Relaxed structures: Co2NiAl5

The amount of Cu in Co2NiAl5 was varied, by putting it in place of one Co atom in cells of 32 and 16 atoms. In each cell the atoms and the lattice relaxed.

Cu substituting for Co in Co2NiAl5 (R-3m), 12.5% Cu, spin-polarized, relaxed in r2SCAN:
{"group": "R3m", "cell": {"a": 5.433, "c": 51.467}, "sites": [["Al", "3a", 0, 0, 0.2415], ["Al", "3a", 0, 0, 0.3791], ["Al", "3a", 0, 0, 0.6207], ["Al", "3a", 0, 0, 0.7588], ["Al", "3a", 0, 0, 0.9999], ["Al", "9b", 0.0003, 0.5001, 0.2415], ["Al", "9b", 0.0006, 0.5003, 0.3793], ["Al", "9b", 0.1667, 0.3335, 0.3333], ["Al", "9b", 0.1668, 0.3336, 0.954], ["Al", "9b", 0.1675, 0.335, 0.0914], ["Co", "3a", 0, 0, 0.8704], ["Co", "9b", 0.0009, 0.5005, 0.8703], ["Co", "9b", 0.0059, 0.503, 0.1299], ["Cu", "3a", 0, 0, 0.13], ["Ni", "3a", 0, 0, 0.5001], ["Ni", "9b", 0.0084, 0.5042, 0.5002]]}

Cu substituting for Co in Co2NiAl5 (R-3m), 12.5% Cu, spin-polarized, relaxed in PBEsol:
{"group": "R3m", "cell": {"a": 5.42, "c": 51.278}, "sites": [["Al", "3a", 0, 0, 0.12], ["Al", "3a", 0, 0, 0.2602], ["Al", "3a", 0, 0, 0.4998], ["Al", "3a", 0, 0, 0.7405], ["Al", "3a", 0, 0, 0.8796], ["Al", "9b", 0.0007, 0.5004, 0.8798], ["Al", "9b", 0.0009, 0.5005, 0.7403], ["Al", "9b", 0.1667, 0.3333, 0.4533], ["Al", "9b", 0.1668, 0.3335, 0.8332], ["Al", "9b", 0.1677, 0.3355, 0.5925], ["Co", "3a", 0, 0, 0.3701], ["Co", "9b", 0.0056, 0.5028, 0.37], ["Co", "9b", 0.007, 0.5035, 0.6299], ["Cu", "3a", 0, 0, 0.6308], ["Ni", "3a", 0, 0, 0.0003], ["Ni", "9b", 0.0127, 0.5064, 0.0005]]}

Cu substituting for Co in Co2NiAl5 (R-3m), 25% Cu, spin-polarized, relaxed in r2SCAN:
16
Lattice="-2.7231 0 0 1.3615 -2.3582 0 0 1.5722 34.3351" pbc="T T T"
Al -1.362 -0.786 2.344
Al 0 -1.572 4.698
Co 0 0 6.656
Ni -1.362 -0.786 8.521
Cu 0 -1.572 10.483
Al 0 0 12.492
Al -1.362 -0.786 14.838
Al -1.362 0.786 17.197
Al 0 0 19.553
Al -1.362 -0.786 21.903
Co -1.362 0.786 23.862
Ni 0 0 25.757
Co -1.362 -0.786 27.651
Al -1.362 0.786 29.61
Al 0 0 31.962
Al -1.362 -0.786 34.321

Cu substituting for Co in Co2NiAl5 (R-3m), 25% Cu, spin-polarized, relaxed in PBEsol:
16
Lattice="-2.7123 0 0 1.3562 -2.3489 0 0 1.566 34.2437" pbc="T T T"
Al -1.356 -0.783 2.358
Al 0 -1.566 4.732
Co 0 0 6.634
Ni -1.356 -0.783 8.469
Cu 0 -1.566 10.418
Al 0 0 12.427
Al -1.356 -0.783 14.795
Al -1.356 0.783 17.18
Al 0 0 19.564
Al -1.356 -0.783 21.933
Co -1.356 0.783 23.817
Ni 0 0 25.69
Co -1.356 -0.783 27.559
Al -1.356 0.783 29.451
Al 0 0 31.829
Al -1.356 -0.783 34.216
